Relaxed structures: MnPd4Cu4

In MnPd4Cu4, a fraction x of the Cu atoms was replaced by Ni. Every composition used one cell of 9 atoms with 4 of these sites, and the atoms and the lattice relaxed.

MnPd4Cu4 (I4/mmm), spin-polarized, relaxed in r2SCAN:
{"group": "I4/mmm", "cell": {"a": 7.939, "c": 3.824}, "sites": [["Cu", "8h", 0.1663, 0.1663, 0.5], ["Mn", "2a", 0, 0, 0], ["Pd", "8i", 0, 0.3222, 0]]}

MnPd4Cu3Ni (Fmm2), spin-polarized, relaxed in r2SCAN:
{"group": "Fmm2", "cell": {"a": 3.789, "b": 11.27, "c": 11.208}, "sites": [["Cu", "4a", 0, 0, 0.6677], ["Cu", "8c", 0, 0.1664, 0.4997], ["Mn", "4a", 0, 0, 0.9983], ["Ni", "4a", 0, 0, 0.3361], ["Pd", "8c", 0, 0.1606, 0.1613], ["Pd", "8c", 0, 0.1607, 0.838]]}

MnPd4Cu2Ni2 (Imm2), spin-polarized, relaxed in r2SCAN:
{"group": "Imm2", "cell": {"a": 3.775, "b": 7.93, "c": 7.945}, "sites": [["Cu", "4d", 0, 0.3322, 0.3328], ["Mn", "2a", 0, 0, 0.0023], ["Ni", "4d", 0, 0.3399, 0.664], ["Pd", "2a", 0, 0, 0.3242], ["Pd", "2a", 0, 0, 0.678], ["Pd", "4d", 0, 0.3218, 0.001]]}

MnPd4CuNi3 (Fmm2), spin-polarized, relaxed in r2SCAN:
{"group": "Fmm2", "cell": {"a": 3.76, "b": 11.161, "c": 11.232}, "sites": [["Cu", "4a", 0, 0, 0.3333], ["Mn", "4a", 0, 0, 0.0012], ["Ni", "4a", 0, 0, 0.6608], ["Ni", "8c", 0, 0.1655, 0.5012], ["Pd", "8c", 0, 0.1615, 0.8397], ["Pd", "8c", 0, 0.1616, 0.1614]]}

MnPd4Ni4 (I4/mmm), spin-polarized, relaxed in PBEsol:
{"group": "I4/mmm", "cell": {"a": 7.804, "c": 3.717}, "sites": [["Mn", "2a", 0, 0, 0], ["Ni", "8h", 0.1624, 0.1624, 0.5], ["Pd", "8i", 0, 0.3219, 0]]}
